Crystal record: Zr4PdAg (Cmmm)

Zr4PdAg was derived from Zr4PdCu (Cmmm) by replacing Cu by Ag.

How was it computed?
Structure relaxed by r2SCAN in a DFT program. Relaxed separately: the hybrid HSE06.

Computing times, on virtual CPUs of a shared AMD EPYC server
Method | k-points | One run
r2SCAN | 9×9×8 | 83 s on 1 CPU
r2SCAN+SOC | 9×9×8 | 1.8 min on 2 CPUs
HSE06 | 7×7×7 | 61 s on 6 CPUs
One run is the wall time to compute the 6-atom cell from scratch, at fixed geometry with those k-points, plus any analysis of its bands, orbitals and charges, which differs between methods.

The plasma energy is the unscreened one, from the bands' slopes on the Fermi surface, which was sampled on a fine grid of its own, and not on the k-mesh. It is not the plasmon's energy, which is shifted by transitions between bands. Among metals that have been measured, Drude fits to optical data mostly come within 10% of such values for simple and noble metals. They are up to about 40% lower for transition metals and their compounds, and lower still for strongly correlated ones. The mean over directions is a root mean square. The product ρλ of resistivity and mean free path follows from the Fermi surface alone, which was sampled on a fine grid of its own, and not on the k-mesh. It assumes one mean free path λ for all electrons, and gives neither ρ nor λ by itself. The smaller it is, the less resistivity a thin film's or wire's surfaces add. As a guide to real films it is rough: among metals that have been measured, fits to resistivity against thickness match it for some, and are larger for most, at times tenfold. The mean over directions is a harmonic one. HSE06 tends to make a metal's bands too wide and its moments too large, so a GGA is often nearer to measurement.

Where are the atoms?
The crystal is orthorhombic (Cmmm). Its primitive cell in POSCAR format:
Zr4PdAg
1.0
2.2958 -5.8662 0
2.2958 5.8662 0
0 0 4.6019
Ag Zr Pd
1 4 1
Direct
0.5 0.5 0.5
0.6593 0.3407 0
0.3407 0.6593 0
0.8395 0.1605 0.5
0.1605 0.8395 0.5
0 0 0

What does the calculation predict?
Property | Method and value
Formation energy (eV/atom) | r2SCAN gives −0.297, HSE06 gives −0.333
Volume per atom (Å³) | r2SCAN gives 20.66, HSE06 gives 20.68
Drude plasma energy (mean over directions), in eV | r2SCAN gives 3.66
Resistivity times mean free path, ρλ (mean over directions), in 10⁻¹⁶ Ω m² | r2SCAN gives 20.7

It has no band gap in r2SCAN, and the states at the Fermi level are mainly Zr d. It has none in HSE06 either.

What is known of its stability?
At 0 K, PBEsol in a DFT program finds an imaginary vibration in a supercell of 162 atoms, which may only come from too few k-points.